Relaxed structures: SnMoS2Se2

Biaxial strain was applied to SnMoS2Se2 in the (0001) plane. Positive strain is tensile. The atoms and the rest of the lattice relaxed, so that the only stress is the imposed one.

SnMoS2Se2 (P3m1), -0.8% biaxial strain in the (0001) plane, relaxed in PBE+D3(BJ) (GPAW) (doubtful):
{"group": "P3m1", "cell": {"a": 3.404, "c": 12.247}, "sites": [["Mo", "1a", 0, 0, 0.7454], ["S", "1a", 0, 0, 0.1107], ["S", "1c", "2/3", "1/3", 0.6255], ["Se", "1a", 0, 0, 0.3942], ["Se", "1c", "2/3", "1/3", 0.88], ["Sn", "1c", "2/3", "1/3", 0.2442]]}

SnMoS2Se2 (P3m1), +0.8% biaxial strain in the (0001) plane, relaxed in PBE+D3(BJ) (GPAW):
{"group": "P3m1", "cell": {"a": 3.459, "c": 12.09}, "sites": [["Mo", "1a", 0, 0, 0.7449], ["S", "1a", 0, 0, 0.111], ["S", "1c", "2/3", "1/3", 0.6248], ["Se", "1a", 0, 0, 0.3939], ["Se", "1c", "2/3", "1/3", 0.8799], ["Sn", "1c", "2/3", "1/3", 0.2455]]}

SnMoS2Se2 (P3m1), +1.6% biaxial strain in the (0001) plane, relaxed in PBE+D3(BJ) (GPAW):
{"group": "P3m1", "cell": {"a": 3.486, "c": 12.008}, "sites": [["Mo", "1a", 0, 0, 0.7445], ["S", "1a", 0, 0, 0.1111], ["S", "1c", "2/3", "1/3", 0.6244], ["Se", "1a", 0, 0, 0.3941], ["Se", "1c", "2/3", "1/3", 0.8798], ["Sn", "1c", "2/3", "1/3", 0.2461]]}

SnMoS2Se2 (P3m1), +1.6% biaxial strain in the (0001) plane, other dimensions held, relaxed in PBE+D3(BJ) (GPAW):
{"group": "P3m1", "cell": {"a": 3.486, "c": 12.171}, "sites": [["Mo", "1a", 0, 0, 0.7447], ["S", "1a", 0, 0, 0.1127], ["S", "1c", "2/3", "1/3", 0.6259], ["Se", "1a", 0, 0, 0.3924], ["Se", "1c", "2/3", "1/3", 0.8783], ["Sn", "1c", "2/3", "1/3", 0.2459]]}
